Relaxed structures: ZnSiN2

Biaxial strain was applied to ZnSiN2 in the (10-10) plane. Positive strain is tensile. Indices refer to the conventional cell of the ordered crystal (R3m). The atoms and the rest of the lattice relaxed, so that the only stress is the imposed one.

ZnSiN2 (R3m), relaxed in rev-vdW-DF2 (Quantum ESPRESSO):
{"group": "R3m", "cell": {"a": 3.073, "c": 15.596}, "sites": [["N", "3a", 0, 0, 0.0708], ["N", "3a", 0, 0, 0.5515], ["Si", "3a", 0, 0, 0.445], ["Zn", "3a", 0, 0, 0.9354]]}

ZnSiN2 (R3m), relaxed in BLYP+D3(BJ) (SIESTA):
{"group": "R3m", "cell": {"a": 3.075, "c": 15.596}, "sites": [["N", "3a", 0, 0, 0.4486], ["N", "3a", 0, 0, 0.9296], ["Si", "3a", 0, 0, 0.5551], ["Zn", "3a", 0, 0, 0.0641]]}

ZnSiN2 (R3m), -0.5% biaxial strain in the (10-10) plane, relaxed in r2SCAN+D3(BJ) (VASP):
{"group": "Cm", "cell": {"a": 5.292, "b": 3.029, "c": 5.439, "beta": 109.12}, "sites": [["N", "2a", 0.4287, 0.5, 0.6228], ["N", "2a", 0.4489, 0, 0.1818], ["Si", "2a", 0.0545, 0.5, 0.5005], ["Zn", "2a", 0.0652, 0, 0.0273]]}

ZnSiN2 (R3m), -0.5% biaxial strain in the (10-10) plane, relaxed in rev-vdW-DF2 (Quantum ESPRESSO):
{"group": "Cm", "cell": {"a": 5.341, "b": 3.057, "c": 5.476, "beta": 109.17}, "sites": [["N", "2a", 0.429, 0.5, 0.6231], ["N", "2a", 0.4482, 0, 0.18], ["Si", "2a", 0.0546, 0.5, 0.5006], ["Zn", "2a", 0.0655, 0, 0.0287]]}

ZnSiN2 (R3m), -0.5% biaxial strain in the (10-10) plane, relaxed in BLYP+D3(BJ) (SIESTA):
{"group": "Cm", "cell": {"a": 5.345, "b": 3.059, "c": 5.477, "beta": 109.2}, "sites": [["N", "2a", 0.4294, 0.5, 0.624], ["N", "2a", 0.4483, 0, 0.1803], ["Si", "2a", 0.0548, 0.5, 0.5009], ["Zn", "2a", 0.0649, 0, 0.0272]]}

ZnSiN2 (R3m), -1% biaxial strain in the (10-10) plane, relaxed in r2SCAN+D3(BJ) (VASP):
{"group": "Cm", "cell": {"a": 5.311, "b": 3.014, "c": 5.423, "beta": 109.45}, "sites": [["N", "2a", 0.2162, 0.5, 0.8188], ["N", "2a", 0.2364, 0, 0.377], ["Si", "2a", 0.1107, 0.5, 0.4989], ["Zn", "2a", 0.0988, 0, 0.9728]]}

ZnSiN2 (R3m), -1% biaxial strain in the (10-10) plane, relaxed in rev-vdW-DF2 (Quantum ESPRESSO):
{"group": "Cm", "cell": {"a": 5.36, "b": 3.042, "c": 5.46, "beta": 109.49}, "sites": [["N", "2a", 0.2169, 0.5, 0.8206], ["N", "2a", 0.2362, 0, 0.3766], ["Si", "2a", 0.1106, 0.5, 0.4988], ["Zn", "2a", 0.0984, 0, 0.9715]]}

ZnSiN2 (R3m), -1% biaxial strain in the (10-10) plane, relaxed in BLYP+D3(BJ) (SIESTA):
{"group": "Cm", "cell": {"a": 5.365, "b": 3.044, "c": 5.462, "beta": 109.55}, "sites": [["N", "2a", 0.2168, 0.5, 0.8204], ["N", "2a", 0.2359, 0, 0.3759], ["Si", "2a", 0.1106, 0.5, 0.4987], ["Zn", "2a", 0.0988, 0, 0.9727]]}

ZnSiN2 (R3m), -1.5% biaxial strain in the (10-10) plane, relaxed in r2SCAN+D3(BJ) (VASP):
{"group": "Cm", "cell": {"a": 5.33, "b": 2.998, "c": 5.407, "beta": 109.79}, "sites": [["N", "2a", 0.2165, 0.5, 0.8195], ["N", "2a", 0.2367, 0, 0.3768], ["Si", "2a", 0.111, 0.5, 0.4984], ["Zn", "2a", 0.0979, 0, 0.9728]]}

ZnSiN2 (R3m), -1.5% biaxial strain in the (10-10) plane, relaxed in rev-vdW-DF2 (Quantum ESPRESSO):
{"group": "Cm", "cell": {"a": 5.38, "b": 3.027, "c": 5.443, "beta": 109.82}, "sites": [["N", "2a", 0.4283, 0.5, 0.6235], ["N", "2a", 0.4477, 0, 0.1787], ["Si", "2a", 0.0539, 0.5, 0.5017], ["Zn", "2a", 0.0674, 0, 0.0285]]}

ZnSiN2 (R3m), -1.5% biaxial strain in the (10-10) plane, relaxed in BLYP+D3(BJ) (SIESTA):
{"group": "Cm", "cell": {"a": 5.384, "b": 3.029, "c": 5.445, "beta": 109.87}, "sites": [["N", "2a", 0.4286, 0.5, 0.6243], ["N", "2a", 0.4478, 0, 0.179], ["Si", "2a", 0.0538, 0.5, 0.5018], ["Zn", "2a", 0.0672, 0, 0.0274]]}

ZnSiN2 (R3m), -1.5% biaxial strain in the (10-10) plane, other dimensions held, relaxed in r2SCAN+D3(BJ) (VASP):
{"group": "Cm", "cell": {"a": 5.273, "b": 2.998, "c": 5.383, "beta": 109.06}, "sites": [["N", "2a", 0.2158, 0.5, 0.8189], ["N", "2a", 0.2373, 0, 0.3764], ["Si", "2a", 0.111, 0.5, 0.4984], ["Zn", "2a", 0.0981, 0, 0.9739]]}

ZnSiN2 (R3m), -1.5% biaxial strain in the (10-10) plane, other dimensions held, relaxed in rev-vdW-DF2 (Quantum ESPRESSO):
{"group": "Cm", "cell": {"a": 5.322, "b": 3.027, "c": 5.419, "beta": 109.11}, "sites": [["N", "2a", 0.4279, 0.5, 0.624], ["N", "2a", 0.4483, 0, 0.1794], ["Si", "2a", 0.0541, 0.5, 0.5018], ["Zn", "2a", 0.0669, 0, 0.0273]]}

ZnSiN2 (R3m), -1.5% biaxial strain in the (10-10) plane, other dimensions held, relaxed in BLYP+D3(BJ) (SIESTA):
{"group": "Cm", "cell": {"a": 5.326, "b": 3.029, "c": 5.42, "beta": 109.12}, "sites": [["N", "2a", 0.2163, 0.5, 0.8204], ["N", "2a", 0.2369, 0, 0.3753], ["Si", "2a", 0.1109, 0.5, 0.4981], ["Zn", "2a", 0.0981, 0, 0.9737]]}
